Relaxed structures: CdHgZn2Te4

In CdHgZn2Te4, one Hg atom in 4 was replaced by Li or In. All runs used one cell of 32 atoms, in which the atoms and the lattice relaxed.

CdHgZn2Te4 (Amm2), relaxed in r2SCAN+rVV10 (our DFT code):
{"group": "Amm2", "cell": {"a": 4.439, "b": 8.869, "c": 12.694}, "sites": [["Cd", "2b", 0.5, 0, 0.4996], ["Hg", "2b", 0.5, 0, 0.0002], ["Te", "2a", 0, 0, 0.3648], ["Te", "2a", 0, 0, 0.8642], ["Te", "4e", 0.5, 0.2492, 0.6356], ["Zn", "4d", 0, 0.2495, 0.25]]}

CdHgZn2Te4 (Amm2), relaxed in HSE06 (our DFT code):
{"group": "Amm2", "cell": {"a": 4.481, "b": 8.957, "c": 12.777}, "sites": [["Cd", "2b", 0.5, 0, 0.4997], ["Hg", "2b", 0.5, 0, 0.0002], ["Te", "2a", 0, 0, 0.3655], ["Te", "2a", 0, 0, 0.8654], ["Te", "4e", 0.5, 0.2495, 0.6347], ["Zn", "4d", 0, 0.2496, 0.25]]}

CdHgZn2Te4 (Amm2), relaxed in rev-vdW-DF2 (CP2K):
{"group": "Amm2", "cell": {"a": 4.519, "b": 9.023, "c": 12.896}, "sites": [["Cd", "2b", 0.5, 0, 0.5001], ["Hg", "2b", 0.5, 0, 0.9996], ["Te", "2a", 0, 0, 0.366], ["Te", "2a", 0, 0, 0.8632], ["Te", "4e", 0.5, 0.2491, 0.6356], ["Zn", "4d", 0, 0.2483, 0.25]]}

Li substituting for Hg in CdHgZn2Te4 (Amm2), 1 in 4, relaxed in r2SCAN (our DFT code):
{"group": "Cmm2", "cell": {"a": 8.865, "b": 17.775, "c": 12.747}, "sites": [["Cd", "2a", 0, 0, 0.5002], ["Cd", "2b", 0, 0.5, 0.5], ["Cd", "4e", 0, 0.252, 0.9961], ["Hg", "2a", 0, 0, 0.0095], ["Hg", "4e", 0, 0.2502, 0.4995], ["Li", "2b", 0, 0.5, 0.9973], ["Te", "4c", 0.25, 0.25, 0.1342], ["Te", "4c", 0.25, 0.25, 0.6371], ["Te", "4d", 0.2381, 0.5, 0.132], ["Te", "4d", 0.2499, 0, 0.6359], ["Te", "4e", 0, 0.1239, 0.8662], ["Te", "4e", 0, 0.1247, 0.3639], ["Te", "4e", 0, 0.3752, 0.3637], ["Te", "4e", 0, 0.3796, 0.8686], ["Zn", "8f", 0.2461, 0.3752, 0.7533], ["Zn", "8f", 0.2489, 0.1234, 0.2464]]}

Li substituting for Hg in CdHgZn2Te4 (Amm2), 1 in 4, relaxed in PBEsol (our DFT code):
{"group": "Cmm2", "cell": {"a": 8.788, "b": 17.622, "c": 12.614}, "sites": [["Cd", "2a", 0, 0, 0.5001], ["Cd", "2b", 0, 0.5, 0.5], ["Cd", "4e", 0, 0.2521, 0.9961], ["Hg", "2a", 0, 0, 0.009], ["Hg", "4e", 0, 0.2502, 0.4996], ["Li", "2b", 0, 0.5, 0.9976], ["Te", "4c", 0.25, 0.25, 0.134], ["Te", "4c", 0.25, 0.25, 0.637], ["Te", "4d", 0.2373, 0.5, 0.1313], ["Te", "4d", 0.2498, 0, 0.6359], ["Te", "4e", 0, 0.124, 0.8666], ["Te", "4e", 0, 0.1247, 0.3641], ["Te", "4e", 0, 0.3753, 0.3637], ["Te", "4e", 0, 0.3801, 0.8692], ["Zn", "8f", 0.2462, 0.3751, 0.7533], ["Zn", "8f", 0.2489, 0.1233, 0.2463]]}

Li substituting for Hg in CdHgZn2Te4 (Amm2), 1 in 4, relaxed in r2SCAN+rVV10 (our DFT code):
{"group": "Cmm2", "cell": {"a": 8.809, "b": 17.664, "c": 12.671}, "sites": [["Cd", "2a", 0, 0, 0.5], ["Cd", "2b", 0, 0.5, 0.4999], ["Cd", "4e", 0, 0.2519, 0.9959], ["Hg", "2a", 0, 0, 0.0099], ["Hg", "4e", 0, 0.25, 0.4996], ["Li", "2b", 0, 0.5, 0.9973], ["Te", "4c", 0.25, 0.25, 0.1342], ["Te", "4c", 0.25, 0.25, 0.6374], ["Te", "4d", 0.237, 0.5, 0.1315], ["Te", "4d", 0.2498, 0, 0.6359], ["Te", "4e", 0, 0.1238, 0.8662], ["Te", "4e", 0, 0.1246, 0.3637], ["Te", "4e", 0, 0.3751, 0.3637], ["Te", "4e", 0, 0.3801, 0.8691], ["Zn", "8f", 0.246, 0.3752, 0.7534], ["Zn", "8f", 0.2491, 0.1233, 0.2462]]}

Li substituting for Hg in CdHgZn2Te4 (Amm2), 1 in 4, relaxed in HSE06 (our DFT code):
{"group": "Cmm2", "cell": {"a": 8.89, "b": 17.751, "c": 12.828}, "sites": [["Cd", "2a", 0, 0, 0.5006], ["Cd", "2b", 0, 0.5, 0.5004], ["Cd", "4e", 0, 0.2521, 0.9969], ["Hg", "2a", 0, 0, 0.0089], ["Hg", "4e", 0, 0.2504, 0.4999], ["Li", "2b", 0, 0.5, 0.9982], ["Te", "4c", 0.25, 0.25, 0.1336], ["Te", "4c", 0.25, 0.25, 0.6352], ["Te", "4d", 0.2391, 0.5, 0.1311], ["Te", "4d", 0.2499, 0, 0.6348], ["Te", "4e", 0, 0.124, 0.8663], ["Te", "4e", 0, 0.1249, 0.3649], ["Te", "4e", 0, 0.3751, 0.3644], ["Te", "4e", 0, 0.3795, 0.8684], ["Zn", "8f", 0.246, 0.3752, 0.7532], ["Zn", "8f", 0.2488, 0.1232, 0.247]]}

Li substituting for Hg in CdHgZn2Te4 (Amm2), 1 in 4, relaxed in rev-vdW-DF2 (CP2K):
{"group": "Cmm2", "cell": {"a": 8.963, "b": 17.958, "c": 12.855}, "sites": [["Cd", "2a", 0, 0, 0.5011], ["Cd", "2b", 0, 0.5, 0.4994], ["Cd", "4e", 0, 0.2521, 0.9964], ["Hg", "2a", 0, 0, 0.0087], ["Hg", "4e", 0, 0.2497, 0.4994], ["Li", "2b", 0, 0.5, 0.9971], ["Te", "4c", 0.25, 0.25, 0.1346], ["Te", "4c", 0.25, 0.25, 0.6375], ["Te", "4d", 0.2355, 0.5, 0.1306], ["Te", "4d", 0.2495, 0.5, 0.6351], ["Te", "4e", 0, 0.1238, 0.3641], ["Te", "4e", 0, 0.1245, 0.8654], ["Te", "4e", 0, 0.3753, 0.364], ["Te", "4e", 0, 0.3807, 0.8701], ["Zn", "8f", 0.2449, 0.3754, 0.7524], ["Zn", "8f", 0.2488, 0.1228, 0.2474]]}

In substituting for Hg in CdHgZn2Te4 (Amm2), 1 in 4, relaxed in r2SCAN (our DFT code):
{"group": "Cmm2", "cell": {"a": 8.957, "b": 17.874, "c": 12.86}, "sites": [["Cd", "2a", 0, 0, 0.5], ["Cd", "2b", 0, 0.5, 0.5005], ["Cd", "4e", 0, 0.25, 0.0016], ["Hg", "2a", 0, 0, 0.9932], ["Hg", "4e", 0, 0.2514, 0.5], ["In", "2b", 0, 0.5, 0.0036], ["Te", "4c", 0.25, 0.25, 0.1355], ["Te", "4c", 0.25, 0.25, 0.6355], ["Te", "4d", 0.24, 0, 0.1394], ["Te", "4d", 0.2498, 0, 0.6349], ["Te", "4e", 0, 0.1254, 0.3661], ["Te", "4e", 0, 0.1269, 0.8633], ["Te", "4e", 0, 0.3726, 0.8613], ["Te", "4e", 0, 0.3763, 0.3634], ["Zn", "8f", 0.2481, 0.1253, 0.748], ["Zn", "8f", 0.2485, 0.126, 0.2521]]}

In substituting for Hg in CdHgZn2Te4 (Amm2), 1 in 4, relaxed in PBEsol (our DFT code):
{"group": "Cmm2", "cell": {"a": 8.879, "b": 17.731, "c": 12.732}, "sites": [["Cd", "2a", 0, 0, 0.5002], ["Cd", "2b", 0, 0.5, 0.5007], ["Cd", "4e", 0, 0.25, 0.0017], ["Hg", "2a", 0, 0, 0.9935], ["Hg", "4e", 0, 0.2509, 0.4997], ["In", "2b", 0, 0.5, 0.0032], ["Te", "4c", 0.25, 0.25, 0.1355], ["Te", "4c", 0.25, 0.25, 0.6349], ["Te", "4d", 0.2407, 0, 0.1394], ["Te", "4d", 0.2498, 0, 0.6348], ["Te", "4e", 0, 0.125, 0.3659], ["Te", "4e", 0, 0.1271, 0.8635], ["Te", "4e", 0, 0.3725, 0.8614], ["Te", "4e", 0, 0.3762, 0.3641], ["Zn", "8f", 0.2479, 0.1254, 0.748], ["Zn", "8f", 0.2491, 0.1261, 0.2521]]}

In substituting for Hg in CdHgZn2Te4 (Amm2), 1 in 4, relaxed in r2SCAN+rVV10 (our DFT code):
{"group": "Cmm2", "cell": {"a": 8.899, "b": 17.758, "c": 12.79}, "sites": [["Cd", "2a", 0, 0, 0.5], ["Cd", "2b", 0, 0.5, 0.5006], ["Cd", "4e", 0, 0.2503, 0.0016], ["Hg", "2a", 0, 0, 0.9924], ["Hg", "4e", 0, 0.2517, 0.5], ["In", "2b", 0, 0.5, 0.0043], ["Te", "4c", 0.25, 0.25, 0.1356], ["Te", "4c", 0.25, 0.25, 0.6355], ["Te", "4d", 0.2392, 0, 0.1394], ["Te", "4d", 0.2497, 0, 0.6349], ["Te", "4e", 0, 0.1255, 0.3662], ["Te", "4e", 0, 0.1273, 0.8632], ["Te", "4e", 0, 0.373, 0.8614], ["Te", "4e", 0, 0.3764, 0.3632], ["Zn", "8f", 0.2482, 0.1253, 0.748], ["Zn", "8f", 0.2483, 0.1261, 0.2521]]}

In substituting for Hg in CdHgZn2Te4 (Amm2), 1 in 4, relaxed in HSE06 (our DFT code):
{"group": "Cmm2", "cell": {"a": 8.995, "b": 17.956, "c": 12.862}, "sites": [["Cd", "2a", 0, 0, 0.5002], ["Cd", "2b", 0, 0.5, 0.5002], ["Cd", "4e", 0, 0.2498, 0.0016], ["Hg", "2a", 0, 0, 0.9946], ["Hg", "4e", 0, 0.2507, 0.5001], ["In", "2b", 0, 0.5, 0.0026], ["Te", "4c", 0.25, 0.25, 0.1348], ["Te", "4c", 0.25, 0.25, 0.6342], ["Te", "4d", 0.242, 0, 0.1376], ["Te", "4d", 0.25, 0, 0.6343], ["Te", "4e", 0, 0.1252, 0.3665], ["Te", "4e", 0, 0.1264, 0.8646], ["Te", "4e", 0, 0.3728, 0.8625], ["Te", "4e", 0, 0.3759, 0.3646], ["Zn", "8f", 0.2478, 0.1255, 0.748], ["Zn", "8f", 0.249, 0.1259, 0.2522]]}
